Crystal record: AuAg4In (P3m1)

The starting structure is that of Ag (P6_3/mmc), with 1/6 of the Ag replaced by Au and 1/6 of the Ag replaced by In in one ordered arrangement.

Method
r2SCAN: meta-GGA DFT (our DFT code), gave the structure
PBEsol: plane-wave DFT (our DFT code), relaxed for itself

Computing times, on virtual CPUs of a shared AMD EPYC server
Method | k-points | One run
r2SCAN (our DFT code) | 15×15×3 | 73 s on 1 CPU
PBEsol (our DFT code) | 15×15×3 | 53 s on 1 CPU
r2SCAN+SOC (our DFT code) | 15×15×3 | 91 s on 2 CPUs
OFR2 (VASP) | 15×15×3 | not given
HSE06 (our DFT code) | 12×12×3 | 50 s on 8 CPUs
One run is the wall time to compute the 6-atom cell from scratch, at fixed geometry with those k-points, plus any analysis of its bands, orbitals and charges, which differs between methods.

The plasma energy is the unscreened one, from the bands' slopes on the Fermi surface, which was sampled on a fine grid of its own, and not on the k-mesh. It is not the plasmon's energy, which is shifted by transitions between bands. Among metals that have been measured, Drude fits to optical data mostly come within 10% of such values for simple and noble metals. They are up to about 40% lower for transition metals and their compounds, and lower still for strongly correlated ones. The mean over directions is a root mean square. Spin-orbit coupling can matter with Au: in tests on metals with 5d elements, it lowered the plasma energy by 5% typically and 17% at most. The resistivity is only the part that phonons cause in a perfect, ordered crystal, by the Boltzmann equation with harmonic phonons and no thermal expansion. In tests, half of 74 compounds measured 1.1 to 2 times r2SCAN's value, or 1.2 to 2.1 times PBEsol's, in part from their defects. A quarter measured more, carbides often several times as much, and a few about a third less than was computed. Spin-orbit coupling is left out, and can matter with Au: in tests with Ta, W, Re, Ir and Pt, leaving it out put the resistivity 4 to 36% low. The mean over directions is the inverse of the mean conductivity, and is near a polycrystal's value.

Properties
Formation energy (eV/atom): r2SCAN gives 0.015, PBEsol gives 0.019
Volume per atom (Å³): r2SCAN gives 18.33, PBEsol gives 17.67
Resistivity from phonons at 300 K (mean over directions), in μΩ cm: r2SCAN gives 6.3, PBEsol gives 5.3
Drude plasma energy (mean over directions), in eV: r2SCAN gives 7.53, PBEsol gives 7.32

It has no band gap in r2SCAN. It has none in HSE06 either.

Stability
At 0 K, r2SCAN finds no imaginary vibration in a supercell of 300 atoms.

Structure
The crystal is trigonal (P3m1). Its primitive cell in extended XYZ format, in Å:
6
Lattice="3.0048 0 0 -1.5024 2.6023 0 0 0 14.0637" pbc="T T T"
Ag 1.502 0.867 1.178
Ag 0 0 3.473
Ag 1.502 0.867 5.772
Ag 1.502 0.867 10.628
In 0 0 8.208
Au 0 0 12.931